Relaxed structures: Si2CGe

Biaxial strain was applied to Si2CGe in the (0001) plane. Positive strain is tensile. Indices refer to the conventional cell of the ordered crystal (P3m1). The atoms and the rest of the lattice relaxed, so that the only stress is the imposed one.

Si2CGe (P3m1), relaxed in AM05 (VASP):
{"group": "P3m1", "cell": {"a": 3.415, "c": 5.955}, "sites": [["C", "1a", 0, 0, 0.6252], ["Ge", "1c", "2/3", "1/3", 0.1392], ["Si", "1a", 0, 0, 0.9451], ["Si", "1c", "2/3", "1/3", 0.5404]]}

Si2CGe (P3m1), relaxed in vdW-DF3-opt1 (Quantum ESPRESSO):
{"group": "P3m1", "cell": {"a": 3.447, "c": 5.915}, "sites": [["C", "1a", 0, 0, 0.6269], ["Ge", "1c", "2/3", "1/3", 0.1352], ["Si", "1a", 0, 0, 0.9515], ["Si", "1c", "2/3", "1/3", 0.5364]]}

Si2CGe (P3m1), relaxed in r2SCAN+SOC (our DFT code):
{"group": "P3m1", "cell": {"a": 3.452, "c": 5.897}, "sites": [["C", "1a", 0, 0, 0.6277], ["Ge", "1c", "2/3", "1/3", 0.1338], ["Si", "1a", 0, 0, 0.9526], ["Si", "1c", "2/3", "1/3", 0.5359]]}

Si2CGe (P3m1), +0.8% biaxial strain in the (0001) plane, relaxed in r2SCAN (our DFT code):
{"group": "P3m1", "cell": {"a": 3.479, "c": 5.882}, "sites": [["C", "1a", 0, 0, 0.6279], ["Ge", "1c", "2/3", "1/3", 0.1325], ["Si", "1a", 0, 0, 0.9538], ["Si", "1c", "2/3", "1/3", 0.5358]]}

Si2CGe (P3m1), +0.8% biaxial strain in the (0001) plane, relaxed in PBEsol (our DFT code):
{"group": "P3m1", "cell": {"a": 3.442, "c": 5.909}, "sites": [["C", "1a", 0, 0, 0.6256], ["Ge", "1c", "2/3", "1/3", 0.1368], ["Si", "1a", 0, 0, 0.9485], ["Si", "1c", "2/3", "1/3", 0.5391]]}

Si2CGe (P3m1), +0.8% biaxial strain in the (0001) plane, relaxed in vdW-DF3-opt1 (Quantum ESPRESSO):
{"group": "P3m1", "cell": {"a": 3.475, "c": 5.898}, "sites": [["C", "1a", 0, 0, 0.627], ["Ge", "1c", "2/3", "1/3", 0.1338], ["Si", "1a", 0, 0, 0.9528], ["Si", "1c", "2/3", "1/3", 0.5364]]}

Si2CGe (P3m1), +0.8% biaxial strain in the (0001) plane, relaxed in r2SCAN+SOC (our DFT code):
{"group": "P3m1", "cell": {"a": 3.479, "c": 5.882}, "sites": [["C", "1a", 0, 0, 0.6279], ["Ge", "1c", "2/3", "1/3", 0.1325], ["Si", "1a", 0, 0, 0.9538], ["Si", "1c", "2/3", "1/3", 0.5357]]}

Si2CGe (P3m1), +0.8% biaxial strain in the (0001) plane, relaxed in LDA (CP2K):
{"group": "P3m1", "cell": {"a": 3.421, "c": 5.843}, "sites": [["C", "1a", 0, 0, 0.627], ["Ge", "1c", "2/3", "1/3", 0.1344], ["Si", "1a", 0, 0, 0.9514], ["Si", "1c", "2/3", "1/3", 0.5372]]}

Si2CGe (P3m1), +1.6% biaxial strain in the (0001) plane, relaxed in r2SCAN (our DFT code):
{"group": "P3m1", "cell": {"a": 3.507, "c": 5.869}, "sites": [["C", "1a", 0, 0, 0.6282], ["Ge", "1c", "2/3", "1/3", 0.1313], ["Si", "1a", 0, 0, 0.955], ["Si", "1c", "2/3", "1/3", 0.5356]]}

Si2CGe (P3m1), +1.6% biaxial strain in the (0001) plane, relaxed in PBEsol (our DFT code):
{"group": "P3m1", "cell": {"a": 3.469, "c": 5.89}, "sites": [["C", "1a", 0, 0, 0.6257], ["Ge", "1c", "2/3", "1/3", 0.1352], ["Si", "1a", 0, 0, 0.95], ["Si", "1c", "2/3", "1/3", 0.539]]}

Si2CGe (P3m1), +1.6% biaxial strain in the (0001) plane, relaxed in vdW-DF3-opt1 (Quantum ESPRESSO):
{"group": "P3m1", "cell": {"a": 3.502, "c": 5.882}, "sites": [["C", "1a", 0, 0, 0.6272], ["Ge", "1c", "2/3", "1/3", 0.1324], ["Si", "1a", 0, 0, 0.9541], ["Si", "1c", "2/3", "1/3", 0.5363]]}

Si2CGe (P3m1), +1.6% biaxial strain in the (0001) plane, relaxed in r2SCAN+SOC (our DFT code):
{"group": "P3m1", "cell": {"a": 3.507, "c": 5.87}, "sites": [["C", "1a", 0, 0, 0.6282], ["Ge", "1c", "2/3", "1/3", 0.1312], ["Si", "1a", 0, 0, 0.955], ["Si", "1c", "2/3", "1/3", 0.5355]]}

Si2CGe (P3m1), +1.6% biaxial strain in the (0001) plane, relaxed in LDA (CP2K):
{"group": "P3m1", "cell": {"a": 3.449, "c": 5.826}, "sites": [["C", "1a", 0, 0, 0.6272], ["Ge", "1c", "2/3", "1/3", 0.133], ["Si", "1a", 0, 0, 0.9528], ["Si", "1c", "2/3", "1/3", 0.5371]]}

Si2CGe (P3m1), +2.4% biaxial strain in the (0001) plane, relaxed in r2SCAN (our DFT code):
{"group": "P3m1", "cell": {"a": 3.534, "c": 5.858}, "sites": [["C", "1a", 0, 0, 0.6285], ["Ge", "1c", "2/3", "1/3", 0.1301], ["Si", "1a", 0, 0, 0.9561], ["Si", "1c", "2/3", "1/3", 0.5353]]}

Si2CGe (P3m1), +2.4% biaxial strain in the (0001) plane, relaxed in PBEsol (our DFT code):
{"group": "P3m1", "cell": {"a": 3.496, "c": 5.872}, "sites": [["C", "1a", 0, 0, 0.6259], ["Ge", "1c", "2/3", "1/3", 0.1338], ["Si", "1a", 0, 0, 0.9514], ["Si", "1c", "2/3", "1/3", 0.5389]]}

Si2CGe (P3m1), +2.4% biaxial strain in the (0001) plane, relaxed in AM05 (VASP):
{"group": "P3m1", "cell": {"a": 3.496, "c": 5.891}, "sites": [["C", "1a", 0, 0, 0.6256], ["Ge", "1c", "2/3", "1/3", 0.1344], ["Si", "1a", 0, 0, 0.9498], ["Si", "1c", "2/3", "1/3", 0.5402]]}

Si2CGe (P3m1), +2.4% biaxial strain in the (0001) plane, relaxed in vdW-DF3-opt1 (Quantum ESPRESSO):
{"group": "P3m1", "cell": {"a": 3.53, "c": 5.868}, "sites": [["C", "1a", 0, 0, 0.6275], ["Ge", "1c", "2/3", "1/3", 0.1311], ["Si", "1a", 0, 0, 0.9553], ["Si", "1c", "2/3", "1/3", 0.5361]]}

Si2CGe (P3m1), +2.4% biaxial strain in the (0001) plane, relaxed in r2SCAN+SOC (our DFT code):
{"group": "P3m1", "cell": {"a": 3.535, "c": 5.858}, "sites": [["C", "1a", 0, 0, 0.6286], ["Ge", "1c", "2/3", "1/3", 0.13], ["Si", "1a", 0, 0, 0.9562], ["Si", "1c", "2/3", "1/3", 0.5353]]}

Si2CGe (P3m1), +2.4% biaxial strain in the (0001) plane, relaxed in LDA (CP2K):
{"group": "P3m1", "cell": {"a": 3.476, "c": 5.811}, "sites": [["C", "1a", 0, 0, 0.6274], ["Ge", "1c", "2/3", "1/3", 0.1316], ["Si", "1a", 0, 0, 0.954], ["Si", "1c", "2/3", "1/3", 0.5369]]}

Si2CGe (P3m1), +2.4% biaxial strain in the (0001) plane, other dimensions held, relaxed in r2SCAN (our DFT code):
{"group": "P3m1", "cell": {"a": 3.534, "c": 5.898}, "sites": [["C", "1a", 0, 0, 0.6291], ["Ge", "1c", "2/3", "1/3", 0.1301], ["Si", "1a", 0, 0, 0.9557], ["Si", "1c", "2/3", "1/3", 0.5351]]}

Si2CGe (P3m1), +2.4% biaxial strain in the (0001) plane, other dimensions held, relaxed in PBEsol (our DFT code):
{"group": "P3m1", "cell": {"a": 3.496, "c": 5.934}, "sites": [["C", "1a", 0, 0, 0.6269], ["Ge", "1c", "2/3", "1/3", 0.1339], ["Si", "1a", 0, 0, 0.9507], ["Si", "1c", "2/3", "1/3", 0.5385]]}

Si2CGe (P3m1), +2.4% biaxial strain in the (0001) plane, other dimensions held, relaxed in vdW-DF3-opt1 (Quantum ESPRESSO):
{"group": "P3m1", "cell": {"a": 3.53, "c": 5.915}, "sites": [["C", "1a", 0, 0, 0.6282], ["Ge", "1c", "2/3", "1/3", 0.1312], ["Si", "1a", 0, 0, 0.9548], ["Si", "1c", "2/3", "1/3", 0.5358]]}

Si2CGe (P3m1), +2.4% biaxial strain in the (0001) plane, other dimensions held, relaxed in r2SCAN+SOC (our DFT code):
{"group": "P3m1", "cell": {"a": 3.535, "c": 5.898}, "sites": [["C", "1a", 0, 0, 0.6291], ["Ge", "1c", "2/3", "1/3", 0.13], ["Si", "1a", 0, 0, 0.9558], ["Si", "1c", "2/3", "1/3", 0.5351]]}

Si2CGe (P3m1), +2.4% biaxial strain in the (0001) plane, other dimensions held, relaxed in LDA (CP2K):
{"group": "P3m1", "cell": {"a": 3.476, "c": 5.862}, "sites": [["C", "1a", 0, 0, 0.6282], ["Ge", "1c", "2/3", "1/3", 0.1317], ["Si", "1a", 0, 0, 0.9535], ["Si", "1c", "2/3", "1/3", 0.5367]]}
